Relaxed structures: Mo2As3

In Mo2As3, a fraction x of the Mo atoms was replaced by Nb. Every composition used one cell of 10 atoms with 4 of these sites, and the atoms and the lattice relaxed.

NbMo3As6 (Cm), relaxed in PBEsol:
{"group": "Cm", "cell": {"a": 13.273, "b": 3.248, "c": 9.617, "beta": 123.94}, "sites": [["As", "2a", 0.0844, 0, 0.8123], ["As", "2a", 0.1021, 0.5, 0.1243], ["As", "2a", 0.1255, 0.5, 0.5529], ["As", "2a", 0.3787, 0, 0.4537], ["As", "2a", 0.3946, 0, 0.869], ["As", "2a", 0.4134, 0.5, 0.1861], ["Mo", "2a", 0.2481, 0.5, 0.8732], ["Mo", "2a", 0.2495, 0, 0.1252], ["Mo", "2a", 0.3518, 0.5, 0.6359], ["Nb", "2a", 0.152, 0, 0.3676]]}

NbMoAs3 (Cm), relaxed in PBEsol:
{"group": "Cm", "cell": {"a": 13.41, "b": 3.259, "c": 9.742, "beta": 124.32}, "sites": [["As", "2a", 0.0856, 0, 0.8067], ["As", "2a", 0.1026, 0.5, 0.1334], ["As", "2a", 0.1232, 0.5, 0.5452], ["As", "2a", 0.3745, 0, 0.4518], ["As", "2a", 0.3978, 0, 0.8773], ["As", "2a", 0.4169, 0.5, 0.1885], ["Mo", "2a", 0.1492, 0, 0.3657], ["Mo", "2a", 0.2506, 0.5, 0.871], ["Nb", "2a", 0.2501, 0, 0.1253], ["Nb", "2a", 0.3495, 0.5, 0.6352]]}

Nb3MoAs6 (Cm), relaxed in PBEsol:
{"group": "Cm", "cell": {"a": 13.514, "b": 3.271, "c": 9.831, "beta": 123.88}, "sites": [["As", "2a", 0.0872, 0, 0.8136], ["As", "2a", 0.1025, 0.5, 0.1243], ["As", "2a", 0.1286, 0.5, 0.551], ["As", "2a", 0.3707, 0, 0.4458], ["As", "2a", 0.4001, 0, 0.8717], ["As", "2a", 0.4122, 0.5, 0.1942], ["Mo", "2a", 0.2481, 0, 0.1265], ["Nb", "2a", 0.1452, 0, 0.3588], ["Nb", "2a", 0.2532, 0.5, 0.8782], ["Nb", "2a", 0.3522, 0.5, 0.6358]]}

Nb2As3 (C2/m), relaxed in r2SCAN:
{"group": "C2/m", "cell": {"a": 13.909, "b": 3.376, "c": 10.079, "beta": 124.82}, "sites": [["As", "4i", 0.0932, 0, 0.8112], ["As", "4i", 0.1004, 0.5, 0.1273], ["As", "4i", 0.1378, 0.5, 0.5482], ["Nb", "4i", 0.1425, 0, 0.3569], ["Nb", "4i", 0.2456, 0, 0.1289]]}
